Magnetic moments of BaTmCo4O7 (Cc)

The starting structure is Materials Project mp-1192892.

Method
VASP relaxed the atoms and the lattice in PBE+U, with PBE PAW potentials (O, Co, Ba_sv_GW, Tm_3), a 520 eV cutoff, Gaussian smearing of 0.05 eV, U = 3.32 eV on Co d and 4×4×2 k-points along the computed cell's own vectors. r2SCAN was run once at that geometry, with no U, from the same starting spins. The spins are collinear and spin–orbit coupling is left out, so no moment has an orbital part. An atom's moment is the part within a sphere round it, so the atoms' moments needn't add up to the cell's. In a test, such moments on V to Ni lay typically 0.2 to 0.4 μB from measured ordered moments. In a test, a search of spin orders like the one below ended with antiparallel spins for three in four known antiferromagnets, and with parallel ones for seven in eight ferromagnets.

Computing times, on virtual CPUs of a shared Intel Xeon server
Method | k-points | Work | Runs | Total CPU time
PBE+U (VASP) | 4×4×2 | 1 cell of 26 atoms, relaxed | 35 | 49 h
r2SCAN (VASP) | 4×4×2 | 1 cell of 26 atoms, fixed geometry | 1 | 9.3 h
A total includes any relaxation, mostly from another method's geometry, and further runs for band edges, spin states, other properties or references, whose cells and meshes can differ.

The 4f electrons of Tm are frozen in the core, as in Tm³⁺, so no computed moment includes theirs. By Hund's rules the free ion has 7 μB, from spin and orbit together, and a crystal's field can lower that. The PBE+U formation energy is against the pure elements, each relaxed by the same method but with no U on Co. It includes the fitted corrections of Wang et al. (2021) that the Materials Project uses: −0.687 eV for each O and −1.638 eV for each Co. In a test on known compounds, such values lay typically 0.05 eV per atom from measured enthalpies, and over 0.18 in one case of ten. It doesn't show whether the crystal is stable against other compounds.

Structure
The crystal is monoclinic (Cc). Its 26-atom cell in JSON:
{"lattice_angstrom": [[3.1571, -5.4464, -0.0113], [3.1571, 5.4464, -0.0113], [-0.1259, 0.0, 10.3203]], "species": ["O", "O", "O", "O", "O", "O", "O", "O", "O", "O", "O", "O", "O", "O", "Co", "Co", "Co", "Co", "Co", "Co", "Co", "Co", "Ba", "Ba", "Tm", "Tm"], "fractional": [[0.0009, 0.0036, 0.2517], [0.0036, 0.0009, 0.7517], [0.1033, 0.3325, 0.9978], [0.6639, 0.7738, 0.9944], [0.2154, 0.8776, 0.9996], [0.3325, 0.1033, 0.4978], [0.7738, 0.6639, 0.4944], [0.8776, 0.2154, 0.4996], [0.5084, 0.0291, 0.7647], [0.9835, 0.5301, 0.7582], [0.4653, 0.5037, 0.7253], [0.0291, 0.5084, 0.2647], [0.5301, 0.9835, 0.2582], [0.5037, 0.4653, 0.2253], [0.1491, 0.348, 0.8105], [0.6561, 0.8254, 0.8093], [0.1834, 0.8483, 0.8147], [0.348, 0.1491, 0.3105], [0.8254, 0.6561, 0.3093], [0.8483, 0.1834, 0.3147], [0.9957, 0.001, 0.0579], [0.001, 0.9957, 0.5579], [0.6658, 0.3374, 0.995], [0.3374, 0.6658, 0.495], [0.6565, 0.3423, 0.6199], [0.3423, 0.6565, 0.1199]]}

Spin moments in μB, without the 4f electrons of Tm, in the same order of atoms:
PBE+U: 0.10 0.10 0.00 0.00 0.21 0.00 0.00 0.21 0.14 0.14 −0.10 0.14 0.14 −0.10 −2.58 −2.58 2.93 −2.58 −2.58 2.93 2.65 2.65 0.00 0.00 0.02 0.02
r2SCAN: 0.09 0.09 0.02 0.02 0.24 0.02 0.02 0.24 0.10 0.10 −0.16 0.10 0.10 −0.16 −2.50 −2.50 2.78 −2.50 −2.50 2.78 2.63 2.63 0.00 0.00 0.02 0.02

Results
Property | Method and value
Net spin moment of the 26-atom cell, without the 4f electrons of Tm | PBE+U gives 2.00 μB, r2SCAN gives 1.75 μB
Formation energy | PBE+U gives −2.138 eV/atom
Volume | PBE+U gives 13.65 Å³ per atom

In PBE+U the state given has antiparallel spins that don't cancel, and a gap at the computed k-points. Its spins started with sizes of 0.6 μB on Co. The crystal was first relaxed from a start with parallel spins, and two other patterns of signs were then tried at that geometry. The lower lay 76 meV per atom of Co below the first state, so it was relaxed in its turn and is the one given. The first had parallel spins, with a net moment of 22.00 μB for this cell. An order that wasn't tried may lie lower. The relaxation kept the symmetry of the atoms and their starting spins. Any distortions of under 0.02 Å were then averaged out.